Crystal record: Mo2V2FeCoGa2 (P-4m2)

This crystal was derived from MoMnFeGa (F-43m) by making a 1 + 1 superlattice of Fe and Co (001) planes, then replacing Mn by V.

How was it computed?
The geometry is from PBEsol (Quantum ESPRESSO, 100 Ry cutoff) under symmetry constraints. Single-point runs followed with r2SCAN (VASP). Values from the machine-learned potential PET-OMat-S follow a separate relaxation.

Computing times, on virtual CPUs of a shared Intel Xeon server
Method | k-points | One run
PBEsol (Quantum ESPRESSO) | 9×9×6 | 8.4 min on 16 CPUs
r2SCAN (VASP) | 9×9×6 | not given
PET-OMat-S | n/a | under 1 s on 1 CPU
PBEsol+DMFT (w2dynamics) | 10×10×8 | not given
One run is the wall time to compute the 8-atom cell from scratch, at fixed geometry with those k-points, plus any analysis of its bands, orbitals and charges, which differs between methods. DMFT's k-points and times are for primitive cells, which can have fewer atoms, and one run covers its bands and all the iterations of its loop.

The density of states is a broadened average over interpolated bands, and can be 20% or more from the value at the Fermi level itself. The spins were started parallel, and another order may lie lower.

Where are the atoms?
The crystal is tetragonal (P-4m2). Its primitive cell in extended XYZ format, in Å:
8
Lattice="4.1996 0 0 0 4.1996 0 0 0 5.9374" pbc="T T T"
V 2.1 0 1.484
V 0 2.1 4.453
Co 0 2.1 1.484
Fe 2.1 0 4.453
Ga 2.1 2.1 0.013
Ga 0 0 2.956
Mo 0 0 5.897
Mo 2.1 2.1 3.009

What does the calculation predict?
Property | Method and value
Formation energy (eV/atom) | PET-OMat-S gives 0.019
Spin moment per atom (μB) | PBEsol gives 0.38, r2SCAN gives 0.82
Volume per atom (Å³) | PBEsol gives 13.09, PET-OMat-S gives 13.58
Bulk modulus (GPa) | PET-OMat-S gives 173
Density of states at E_F (states/eV per atom) | PBEsol gives 0.98, r2SCAN gives 0.85

It has no band gap in PBEsol. Dynamical mean-field theory (PBEsol+DMFT in w2dynamics; U = 7.3 eV and J = 0.88 eV on Co d; U = 6.6 eV and J = 0.82 eV on Fe d; U = 3.2 eV and J = 0.53 eV on Mo d; U = 4.9 eV and J = 0.64 eV on V d) describes the paramagnet at 600 K. Such results depend on U and J. The paramagnet is a metal whose quasiparticles are damped, so its mass enhancement is rough. It has a mass enhancement of 1.8 and unscreened d moments of up to 1.1 μB.

What is known of its stability?
At 0 K, PET-OMat-S finds no imaginary vibration in a supercell of 64 atoms.